Relaxed structures: Sn3N4

One point defect at a time was put into Sn3N4: N vacancy (site 2 of 4); Sn vacancy (site 1 of 2). The perfect cell has 28 atoms. Its lattice was held, and the atoms relaxed.

A neutral N vacancy (site 2 of 4) in Sn3N4 (P31c), 28-atom cell, spin-polarized, relaxed in PBEsol:
{"group": "P3", "cell": {"a": 9.105, "c": 6.591}, "sites": [["N", "1a", 0, 0, 0.1249], ["N", "1b", "1/3", "2/3", 0.4931], ["N", "1c", "2/3", "1/3", 0.6237], ["N", "3d", 0.0078, 0.6493, 0.738], ["N", "3d", 0.0206, 0.6756, 0.2364], ["N", "3d", 0.2883, 0.0097, 0.4666], ["N", "3d", 0.3816, 0.0553, 0.969], ["Sn", "3d", 0.093, 0.5858, 0.9946], ["Sn", "3d", 0.163, 0.7518, 0.4954], ["Sn", "3d", 0.2495, 0.0926, 0.1926], ["Sn", "3d", 0.4189, 0.175, 0.6946]]}
